Orthorhombic ScZr2Cu3Al3 from first principles

The starting structure is a calculated one from the Open Quantum Materials Database.

Method
We optimised the atoms and lattice with plane-wave r2SCAN in our DFT code, keeping the symmetry. For comparison we relaxed it with the hybrid HSE06 (our DFT code), PBEsol (VASP) and the hybrid HISS+SOC (our DFT code).

Computing times, on virtual CPUs of a shared AMD EPYC server
Method | k-points | One run
r2SCAN (our DFT code) | 8×6×6 | 84 s on 1 CPU
r2SCAN (VASP) | 8×6×6 | not given
PBEsol (VASP) | 8×6×6 | not given
MVS (VASP) | 8×6×6 | not given
r2SCAN+SOC (our DFT code) | 8×6×6 | 1.9 min on 2 CPUs
HSE06 (our DFT code) | 8×6×6 | 87 s on 6 CPUs
HISS+SOC (our DFT code) | 8×6×6 | 8.2 min on 16 CPUs
One run is the wall time to compute the 9-atom cell from scratch, at fixed geometry with those k-points, plus any analysis of its bands, orbitals and charges, which differs between methods.

A machine-learned potential finds that this structure, once disturbed, distorts and gains at least 7 meV per atom. HSE06 tends to make a metal's bands too wide and its moments too large, so a GGA is often nearer to measurement. HISS+SOC tends to make a metal's bands too wide and its moments too large, so a GGA is often nearer to measurement. HISS is a doubly range-separated hybrid on PBE, with exact exchange only at middle range. The density of states is a broadened average over interpolated bands, and can be 20% or more from the value at the Fermi level itself.

Structure
Orthorhombic, Amm2 (No. 38), with a = 3.957 Å, b = 11.340 Å, c = 6.622 Å
Al 2b (1/2, 0, 0.343), 4e (1/2, 0.3759, 0.207)
Sc 2a (0, 0, 0.003)
Cu 2a (0, 0, 0.590), 4e (1/2, 0.1658, 0.085)
Zr 4d (0, 0.2088, 0.378)

Stability
At 0 K, the machine-learned potential PET-MAD-S 1.6 finds no imaginary vibration in a supercell of 72 atoms.

Properties
Formation energy (eV/atom): r2SCAN gives −0.494, HSE06 gives −0.469, PBEsol gives −0.451
Volume per atom (Å³): r2SCAN gives 16.51, HSE06 gives 16.67, PBEsol gives 16.24, HISS+SOC gives 16.61
Density of states at E_F (states/eV per atom): r2SCAN gives 0.51, HSE06 gives 0.42, PBEsol gives 0.58, HISS+SOC gives 0.37

It has no band gap in r2SCAN. It has none in HSE06 or HISS+SOC either.